Relaxed structures: Mn4Co8ZnIn3

Biaxial strain was applied to Mn4Co8ZnIn3 in the (110) plane. Positive strain is tensile. The atoms and the rest of the lattice relaxed, so that the only stress is the imposed one.

Mn4Co8ZnIn3 (Pm-3m), -1% biaxial strain in the (110) plane, spin-polarized, relaxed in PBEsol:
{"group": "Cmmm", "cell": {"a": 8.144, "b": 8.287, "c": 5.759}, "sites": [["Co", "8n", 0, 0.2602, 0.2384], ["Co", "8o", 0.2401, 0.5, 0.2417], ["In", "2a", 0, 0, 0], ["In", "4f", 0.25, 0.25, 0.5], ["Mn", "2c", 0, 0.5, 0.5], ["Mn", "2d", 0, 0, 0.5], ["Mn", "4e", 0.25, 0.25, 0], ["Zn", "2b", 0, 0.5, 0]]}

Mn4Co8ZnIn3 (Pm-3m), -1% biaxial strain in the (110) plane, spin-polarized, relaxed in r2SCAN (doubtful):
{"group": "Cmmm", "cell": {"a": 8.307, "b": 8.436, "c": 5.874}, "sites": [["Co", "8n", 0, 0.2595, 0.2391], ["Co", "8o", 0.2407, 0.5, 0.242], ["In", "2a", 0, 0, 0], ["In", "4f", 0.25, 0.25, 0.5], ["Mn", "2c", 0, 0.5, 0.5], ["Mn", "2d", 0, 0, 0.5], ["Mn", "4e", 0.25, 0.25, 0], ["Zn", "2b", 0, 0.5, 0]]}

Mn4Co8ZnIn3 (Pm-3m), -0.5% biaxial strain in the (110) plane, spin-polarized, relaxed in PBEsol:
{"group": "Cmmm", "cell": {"a": 8.185, "b": 8.257, "c": 5.788}, "sites": [["Co", "8n", 0, 0.2602, 0.2391], ["Co", "8o", 0.24, 0.5, 0.2408], ["In", "2a", 0, 0, 0], ["In", "4f", 0.25, 0.25, 0.5], ["Mn", "2c", 0, 0.5, 0.5], ["Mn", "2d", 0, 0, 0.5], ["Mn", "4e", 0.25, 0.25, 0], ["Zn", "2b", 0, 0.5, 0]]}

Mn4Co8ZnIn3 (Pm-3m), +0.5% biaxial strain in the (110) plane, spin-polarized, relaxed in PBEsol:
{"group": "Cmmm", "cell": {"a": 8.196, "b": 8.268, "c": 5.846}, "sites": [["Co", "8n", 0, 0.2603, 0.239], ["Co", "8o", 0.2399, 0.5, 0.2406], ["In", "2a", 0, 0, 0], ["In", "4f", 0.25, 0.25, 0.5], ["Mn", "2c", 0, 0.5, 0.5], ["Mn", "2d", 0, 0, 0.5], ["Mn", "4e", 0.25, 0.25, 0], ["Zn", "2b", 0, 0.5, 0]]}

Mn4Co8ZnIn3 (Pm-3m), +1% biaxial strain in the (110) plane, spin-polarized, relaxed in PBEsol:
{"group": "Cmmm", "cell": {"a": 8.166, "b": 8.309, "c": 5.875}, "sites": [["Co", "8n", 0, 0.2604, 0.2381], ["Co", "8o", 0.2399, 0.5, 0.2414], ["In", "2a", 0, 0, 0], ["In", "4f", 0.25, 0.25, 0.5], ["Mn", "2c", 0, 0.5, 0.5], ["Mn", "2d", 0, 0, 0.5], ["Mn", "4e", 0.25, 0.25, 0], ["Zn", "2b", 0, 0.5, 0]]}

Mn4Co8ZnIn3 (Pm-3m), +1% biaxial strain in the (110) plane, spin-polarized, relaxed in r2SCAN (doubtful):
{"group": "Cmmm", "cell": {"a": 8.347, "b": 8.475, "c": 5.993}, "sites": [["Co", "8n", 0, 0.2595, 0.2392], ["Co", "8o", 0.2407, 0.5, 0.2421], ["In", "2a", 0, 0, 0], ["In", "4f", 0.25, 0.25, 0.5], ["Mn", "2c", 0, 0.5, 0.5], ["Mn", "2d", 0, 0, 0.5], ["Mn", "4e", 0.25, 0.25, 0], ["Zn", "2b", 0, 0.5, 0]]}

Mn4Co8ZnIn3 (Pm-3m), +1% biaxial strain in the (110) plane, other dimensions held, spin-polarized, relaxed in PBEsol:
{"group": "Cmmm", "cell": {"a": 8.226, "b": 8.309, "c": 5.875}, "sites": [["Co", "8n", 0, 0.2604, 0.2387], ["Co", "8o", 0.2398, 0.5, 0.2407], ["In", "2a", 0, 0, 0], ["In", "4f", 0.25, 0.25, 0.5], ["Mn", "2c", 0, 0.5, 0.5], ["Mn", "2d", 0, 0, 0.5], ["Mn", "4e", 0.25, 0.25, 0], ["Zn", "2b", 0, 0.5, 0]]}

Mn4Co8ZnIn3 (Pm-3m), +1% biaxial strain in the (110) plane, other dimensions held, spin-polarized, relaxed in r2SCAN (doubtful):
{"group": "Cmmm", "cell": {"a": 8.391, "b": 8.475, "c": 5.993}, "sites": [["Co", "8n", 0, 0.2594, 0.2398], ["Co", "8o", 0.2407, 0.5, 0.2416], ["In", "2a", 0, 0, 0], ["In", "4f", 0.25, 0.25, 0.5], ["Mn", "2c", 0, 0.5, 0.5], ["Mn", "2d", 0, 0, 0.5], ["Mn", "4e", 0.25, 0.25, 0], ["Zn", "2b", 0, 0.5, 0]]}
